Relaxed structures: MgHgZn2S4

In MgHgZn2S4, one S atom in 16 (next to 3 Hg and 1 Zn) was replaced by Cl, As or Sb. All runs used one cell of 32 atoms, in which the atoms and the lattice relaxed.

Cl substituting for S (next to 3 Hg and 1 Zn) in MgHgZn2S4 (P3m1), 1 in 16, relaxed in PBE (VASP):
{"group": "P3m1", "cell": {"a": 7.957, "c": 13.346}, "sites": [["Cl", "1a", 0, 0, 0.6559], ["Hg", "1c", "2/3", "1/3", 0.7625], ["Hg", "3d", 0.18, 0.3601, 0.7621], ["Mg", "1c", "2/3", "1/3", 0.2499], ["Mg", "3d", 0.1671, 0.3342, 0.2485], ["S", "1a", 0, 0, 0.1871], ["S", "1c", "2/3", "1/3", 0.4352], ["S", "1c", "2/3", "1/3", 0.9538], ["S", "3d", 0.1664, 0.3327, 0.9546], ["S", "3d", 0.1678, 0.3356, 0.4342], ["S", "3d", 0.5004, 0.0007, 0.1869], ["S", "3d", 0.5029, 0.0057, 0.6688], ["Zn", "1a", 0, 0, 0.0094], ["Zn", "1a", 0, 0, 0.4772], ["Zn", "3d", 0.5002, 0.0004, 0.0099], ["Zn", "3d", 0.5007, 0.0015, 0.4915]]}

As substituting for S (next to 3 Hg and 1 Zn) in MgHgZn2S4 (P3m1), 1 in 16, spin-polarized, relaxed in PBE (VASP):
{"group": "P3m1", "cell": {"a": 7.951, "c": 13.233}, "sites": [["As", "1a", 0, 0, 0.6635], ["Hg", "1c", "2/3", "1/3", 0.7438], ["Hg", "3d", 0.1591, 0.3182, 0.7628], ["Mg", "1c", "2/3", "1/3", 0.2527], ["Mg", "3d", 0.1679, 0.3359, 0.2467], ["S", "1a", 0, 0, 0.1875], ["S", "1c", "2/3", "1/3", 0.4399], ["S", "1c", "2/3", "1/3", 0.9454], ["S", "3d", 0.0094, 0.5047, 0.6739], ["S", "3d", 0.1676, 0.3351, 0.9554], ["S", "3d", 0.1689, 0.3379, 0.4334], ["S", "3d", 0.5016, 0.0033, 0.1856], ["Zn", "1a", 0, 0, 0.009], ["Zn", "1a", 0, 0, 0.4782], ["Zn", "3d", 0.0012, 0.5006, 0.495], ["Zn", "3d", 0.503, 0.006, 0.0072]]}

Sb substituting for S (next to 3 Hg and 1 Zn) in MgHgZn2S4 (P3m1), 1 in 16, spin-polarized, relaxed in PBE (VASP):
{"group": "P3m1", "cell": {"a": 7.964, "c": 13.366}, "sites": [["Hg", "1c", "2/3", "1/3", 0.7331], ["Hg", "3d", 0.1626, 0.3253, 0.771], ["Mg", "1c", "2/3", "1/3", 0.2551], ["Mg", "3d", 0.1688, 0.3375, 0.2447], ["S", "1a", 0, 0, 0.1881], ["S", "1c", "2/3", "1/3", 0.4409], ["S", "1c", "2/3", "1/3", 0.9429], ["S", "3d", 0.0133, 0.5066, 0.6727], ["S", "3d", 0.1684, 0.3367, 0.9603], ["S", "3d", 0.1704, 0.3409, 0.4296], ["S", "3d", 0.5028, 0.0056, 0.1859], ["Sb", "1a", 0, 0, 0.6594], ["Zn", "1a", 0, 0, 0.0108], ["Zn", "1a", 0, 0, 0.4641], ["Zn", "3d", 0.0021, 0.501, 0.495], ["Zn", "3d", 0.5059, 0.0117, 0.0093]]}
